Relaxed structures: O

The crystal structure of O was changed from Cmcm to C2/c or P-1. The composition was held, and the atoms and the lattice relaxed within each structure's symmetry.

O (Cmcm), started as Cmcm, relaxed in optB88-vdW (VASP):
{"group": "Cmcm", "cell": {"a": 7.421, "b": 4.034, "c": 3.057}, "sites": [["O", "8g", 0.0832, 0.3145, 0.75]]}

O (Cmcm), started as Cmcm, relaxed in r2SCAN+D3(BJ) (our DFT code):
{"group": "Cmcm", "cell": {"a": 7.502, "b": 4.109, "c": 3.002}, "sites": [["O", "8g", 0.0802, 0.32, 0.75]]}

O (Cmcm), started as Cmcm, relaxed in HSE06+D3(BJ) (our DFT code) (doubtful: it relaxed to a cell whose proportions differ from the given one's by over 8%):
{"group": "Cmcm", "cell": {"a": 7.859, "b": 4.367, "c": 2.987}, "sites": [["O", "8g", 0.0756, 0.3364, 0.75]]}

O (Cmcm), started as Cmcm, relaxed in LDA (SIESTA):
{"group": "Cmcm", "cell": {"a": 7.114, "b": 3.842, "c": 2.931}, "sites": [["O", "8g", 0.0858, 0.31, 0.75]]}

O (C2/c), unstable to distortion according to a learned potential, relaxed in rVV10 (our DFT code):
{"group": "C2/c", "cell": {"a": 5.338, "b": 9.555, "c": 4.297, "beta": 110.59}, "sites": [["O", "8f", 0.1708, 0.363, 0.1181], ["O", "8f", 0.2373, 0.3566, 0.4217]]}

O (C2/c), unstable to distortion according to a learned potential, relaxed in r2SCAN+D3(BJ) (our DFT code) (doubtful: it relaxed to a cell whose proportions differ from the given one's by over 8%):
{"group": "C2/c", "cell": {"a": 5.844, "b": 9.416, "c": 4.411, "beta": 116.55}, "sites": [["O", "8f", 0.1403, 0.356, 0.115], ["O", "8f", 0.2275, 0.3516, 0.4195]]}

O (C2/c), unstable to distortion according to a learned potential, relaxed in LDA (SIESTA):
{"group": "C2/c", "cell": {"a": 4.922, "b": 9.163, "c": 3.95, "beta": 108.78}, "sites": [["O", "8f", 0.1759, 0.366, 0.101], ["O", "8f", 0.2447, 0.359, 0.4267]]}
